Relaxed structures: Sb2Te3

The amount of Si in a sheet of Sb2Te3 was varied, by putting it in place of one Sb atom in cells of 45, 20 and 10 atoms. In each cell the atoms and the in-plane lattice relaxed.

Si substituting for Sb in a sheet of Sb2Te3, 5.56% Si, spin-polarized, relaxed in PBE (VASP):
45
Lattice="12.8681 0 0 -6.4341 11.1441 0 0 0 20.3512" pbc="T T F"
Te 0 2.476 6.456
Te 4.289 2.477 6.473
Te 8.579 2.477 6.473
Te -2.145 6.19 6.473
Te 2.145 6.19 6.473
Te 6.434 6.191 6.508
Te -4.29 9.906 6.473
Te 0 9.906 6.471
Te 4.29 9.906 6.473
Sb 2.141 1.24 8.189
Sb 6.434 1.238 8.193
Sb 10.727 1.24 8.189
Sb 0 4.949 8.189
Sb 4.273 4.944 8.202
Sb 8.595 4.944 8.202
Sb -2.144 8.668 8.193
Sb 2.144 8.668 8.193
Sb 6.434 8.686 8.202
Te 4.288 0.001 10.173
Te 8.58 0.001 10.173
Te 0 0.085 10.227
Te -2.071 3.672 10.227
Te 2.071 3.672 10.227
Te 6.434 3.712 10.194
Te -4.287 7.431 10.194
Te 0 7.428 10.173
Te 4.287 7.431 10.194
Si 0 2.476 12.105
Sb 4.254 2.485 12.167
Sb 8.614 2.485 12.167
Sb -2.135 6.157 12.167
Sb 2.135 6.157 12.167
Sb 6.434 6.191 12.197
Sb -4.314 9.932 12.167
Sb 0 9.906 12.231
Sb 4.314 9.932 12.167
Te 1.923 1.366 13.726
Te 10.945 1.366 13.726
Te 0 4.697 13.726
Te 6.434 1.239 13.9
Te 4.283 4.949 13.895
Te 8.585 4.949 13.895
Te -2.145 8.667 13.9
Te 2.145 8.667 13.9
Te 6.434 8.675 13.895

Si substituting for Sb in a sheet of Sb2Te3, 12.5% Si, spin-polarized, relaxed in PBE (VASP):
20
Lattice="8.5212 0 0 -4.2606 7.3796 0 0 0 20.3512" pbc="T T F"
Te 0 2.46 6.425
Te 4.261 2.483 6.491
Te -2.15 6.138 6.491
Te 2.15 6.138 6.491
Sb 2.135 1.227 8.169
Sb 6.386 1.227 8.169
Sb 0 4.926 8.169
Sb 4.261 4.92 8.343
Te 4.261 0 10.147
Te 0 0.073 10.24
Te -2.067 3.653 10.24
Te 2.067 3.653 10.24
Si 0 2.46 12.215
Sb 4.261 2.482 12.161
Sb -2.15 6.138 12.161
Sb 2.15 6.138 12.161
Te 1.943 1.338 13.769
Te 6.578 1.338 13.769
Te 0 4.703 13.769
Te 4.261 4.92 13.89

Si substituting for Sb in a sheet of Sb2Te3, 25% Si, relaxed in PBE (VASP):
10
Lattice="0 7.3052 0 -4.2049 0 0 0 0 20.3512" pbc="T T F"
Te 0 2.46 6.427
Te -2.102 6.026 6.518
Sb -2.102 1.208 8.123
Sb 0 4.869 8.344
Te 0 0.071 10.208
Te -2.102 3.54 10.332
Sb -2.102 6.081 12.145
Si 0 2.505 12.204
Te -2.102 1.429 13.655
Te 0 4.684 13.799
